Relaxed structures: YCuS2

In YCuS2, every Cu atom was replaced by Li, Ag or Au. Each began in the structure of YCuS2, and the atoms and the lattice relaxed within its symmetry.

YCuS2 (P2/m), relaxed in mBEEF (VASP):
{"group": "P2/m", "cell": {"a": 6.168, "b": 3.93, "c": 6.835, "beta": 91.04}, "sites": [["Cu", "2m", 0.3717, 0, 0.3336], ["S", "2m", 0.2495, 0, 0.6654], ["S", "2n", 0.2476, 0.5, 0.1753], ["Y", "1a", 0, 0, 0], ["Y", "1f", 0, 0.5, 0.5]]}

YLiS2 (P2/m), unstable to distortion according to a learned potential, relaxed in PBEsol (our DFT code):
{"group": "P2/m", "cell": {"a": 6.528, "b": 3.893, "c": 6.768, "beta": 95.29}, "sites": [["Li", "2m", 0.4127, 0, 0.7082], ["S", "2m", 0.232, 0, 0.3576], ["S", "2n", 0.2343, 0.5, 0.852], ["Y", "1a", 0, 0, 0], ["Y", "1f", 0, 0.5, 0.5]]}

YAgS2 (P2/m), relaxed in mBEEF (VASP) (doubtful: this method may have relaxed the cell to another structure than the given one):
{"group": "P2/m", "cell": {"a": 6.857, "b": 4.027, "c": 7.075, "beta": 92.99}, "sites": [["Ag", "2m", 0.4475, 0, 0.2288], ["S", "2m", 0.2051, 0, 0.6791], ["S", "2n", 0.2186, 0.5, 0.1787], ["Y", "1a", 0, 0, 0], ["Y", "1f", 0, 0.5, 0.5]]}

YAuS2 (P2/m), unstable to distortion according to a learned potential, relaxed in r2SCAN (our DFT code):
{"group": "P2/m", "cell": {"a": 6.463, "b": 4.089, "c": 7.099, "beta": 91.09}, "sites": [["Au", "2m", 0.4392, 0, 0.2079], ["S", "2m", 0.2108, 0, 0.671], ["S", "2n", 0.2306, 0.5, 0.1718], ["Y", "1a", 0, 0, 0], ["Y", "1f", 0, 0.5, 0.5]]}

YAuS2 (P2/m), unstable to distortion according to a learned potential, relaxed in PBEsol (our DFT code):
{"group": "P2/m", "cell": {"a": 6.265, "b": 4.072, "c": 7.031, "beta": 91.25}, "sites": [["Au", "2m", 0.4358, 0, 0.7934], ["S", "2m", 0.2159, 0, 0.3383], ["S", "2n", 0.2343, 0.5, 0.8372], ["Y", "1a", 0, 0, 0], ["Y", "1f", 0, 0.5, 0.5]]}

YAuS2 (P2/m), unstable to distortion according to a learned potential, relaxed in mBEEF (VASP):
{"group": "P2/m", "cell": {"a": 6.483, "b": 4.094, "c": 7.204, "beta": 94.14}, "sites": [["Au", "2m", 0.4339, 0, 0.2119], ["S", "2m", 0.2068, 0, 0.6833], ["S", "2n", 0.2324, 0.5, 0.1857], ["Y", "1a", 0, 0, 0], ["Y", "1f", 0, 0.5, 0.5]]}
